Relaxed structures: PtCu3Al3

One point defect at a time was put into PtCu3Al3: Al vacancy (next to 6 Al and 6 Cu); Pt-on-Al antisite (next to 6 Al and 6 Cu). The perfect cell has 28 atoms. Its lattice was held, and the atoms relaxed.

A neutral Al vacancy (next to 6 Al and 6 Cu) in PtCu3Al3 (R3m), 28-atom cell, relaxed in r2SCAN:
{"group": "R3m", "cell": {"a": 5.572, "c": 43.065}, "sites": [["Al", "3a", 0, 0, 0.7172], ["Al", "3a", 0, 0, 0.9978], ["Al", "9b", 0.0002, 0.5001, 0.9977], ["Al", "9b", 0.0005, 0.5002, 0.7177], ["Al", "9b", 0.1669, 0.3339, 0.4776], ["Cu", "3a", 0, 0, 0.4315], ["Cu", "3a", 0, 0, 0.5685], ["Cu", "3a", 0, 0, 0.8561], ["Cu", "9b", 0.0018, 0.5009, 0.8569], ["Cu", "9b", 0.0025, 0.5013, 0.4305], ["Cu", "9b", 0.1668, 0.3336, 0.9013], ["Pt", "3a", 0, 0, 0.2849], ["Pt", "9b", 0.1668, 0.3336, 0.6182]]}

A neutral Al vacancy (next to 6 Al and 6 Cu) in PtCu3Al3 (R3m), 28-atom cell, relaxed in PBEsol:
{"group": "R3m", "cell": {"a": 5.563, "c": 42.931}, "sites": [["Al", "3a", 0, 0, 0.7177], ["Al", "3a", 0, 0, 0.9976], ["Al", "9b", 0.0005, 0.5002, 0.718], ["Al", "9b", 0.1667, 0.3334, 0.3309], ["Al", "9b", 0.1669, 0.3337, 0.4778], ["Cu", "3a", 0, 0, 0.4317], ["Cu", "3a", 0, 0, 0.5681], ["Cu", "3a", 0, 0, 0.8562], ["Cu", "9b", 0.0001, 0.5, 0.5679], ["Cu", "9b", 0.0047, 0.5024, 0.8568], ["Cu", "9b", 0.1668, 0.3336, 0.7642], ["Pt", "3a", 0, 0, 0.2845], ["Pt", "9b", 0.1667, 0.3335, 0.6178]]}

A neutral Pt-on-Al antisite (next to 6 Al and 6 Cu) in PtCu3Al3 (R3m), 28-atom cell, relaxed in r2SCAN:
{"group": "R3m", "cell": {"a": 5.572, "c": 43.065}, "sites": [["Al", "3a", 0, 0, 0.7169], ["Al", "3a", 0, 0, 0.9977], ["Al", "9b", 0.0001, 0.5, 0.9977], ["Al", "9b", 0.0002, 0.5001, 0.7171], ["Al", "9b", 0.1668, 0.3336, 0.4775], ["Cu", "3a", 0, 0, 0.4303], ["Cu", "3a", 0, 0, 0.569], ["Cu", "3a", 0, 0, 0.857], ["Cu", "9b", 0.0011, 0.5006, 0.5685], ["Cu", "9b", 0.0091, 0.5045, 0.4293], ["Cu", "9b", 0.1715, 0.3429, 0.1914], ["Pt", "3a", 0, 0, 0.1439], ["Pt", "3a", 0, 0, 0.2849], ["Pt", "9b", 0.0001, 0.5001, 0.2852]]}

A neutral Pt-on-Al antisite (next to 6 Al and 6 Cu) in PtCu3Al3 (R3m), 28-atom cell, relaxed in PBEsol:
{"group": "R3m", "cell": {"a": 5.563, "c": 42.931}, "sites": [["Al", "3a", 0, 0, 0.7172], ["Al", "3a", 0, 0, 0.9976], ["Al", "9b", 0.0001, 0.5, 0.9976], ["Al", "9b", 0.0002, 0.5001, 0.7173], ["Al", "9b", 0.1668, 0.3335, 0.4776], ["Cu", "3a", 0, 0, 0.4306], ["Cu", "3a", 0, 0, 0.5688], ["Cu", "3a", 0, 0, 0.857], ["Cu", "9b", 0.0015, 0.5007, 0.5684], ["Cu", "9b", 0.0083, 0.5041, 0.4295], ["Cu", "9b", 0.1707, 0.3414, 0.1914], ["Pt", "3a", 0, 0, 0.144], ["Pt", "3a", 0, 0, 0.2845], ["Pt", "9b", 0.0002, 0.5001, 0.2848]]}
